Relaxed structures: PtNi3Al4

In PtNi3Al4, every Pt atom was replaced by Pd or Ag. Each began in the structure of PtNi3Al4, and the atoms and the lattice relaxed within its symmetry.

PtNi3Al4 (P4/mmm), relaxed in rVV10 (VASP):
{"group": "P4/mmm", "cell": {"a": 2.92, "c": 12.14}, "sites": [["Al", "2h", 0.5, 0.5, 0.1193], ["Al", "2h", 0.5, 0.5, 0.3565], ["Ni", "1a", 0, 0, 0], ["Ni", "2g", 0, 0, 0.238], ["Pt", "1b", 0, 0, 0.5]]}

PdNi3Al4 (P4/mmm), relaxed in r2SCAN (VASP):
{"group": "P4/mmm", "cell": {"a": 2.886, "c": 11.867}, "sites": [["Al", "2h", 0.5, 0.5, 0.1201], ["Al", "2h", 0.5, 0.5, 0.3591], ["Ni", "1a", 0, 0, 0], ["Ni", "2g", 0, 0, 0.2394], ["Pd", "1b", 0, 0, 0.5]]}

PdNi3Al4 (P4/mmm), relaxed in rVV10 (VASP):
{"group": "P4/mmm", "cell": {"a": 2.923, "c": 12.051}, "sites": [["Al", "2h", 0.5, 0.5, 0.1201], ["Al", "2h", 0.5, 0.5, 0.3586], ["Ni", "1a", 0, 0, 0], ["Ni", "2g", 0, 0, 0.2393], ["Pd", "1b", 0, 0, 0.5]]}

AgNi3Al4 (P4/mmm), relaxed in rVV10 (VASP):
{"group": "P4/mmm", "cell": {"a": 2.907, "c": 12.618}, "sites": [["Ag", "1b", 0, 0, 0.5], ["Al", "2h", 0.5, 0.5, 0.1144], ["Al", "2h", 0.5, 0.5, 0.3426], ["Ni", "1a", 0, 0, 0], ["Ni", "2g", 0, 0, 0.2304]]}
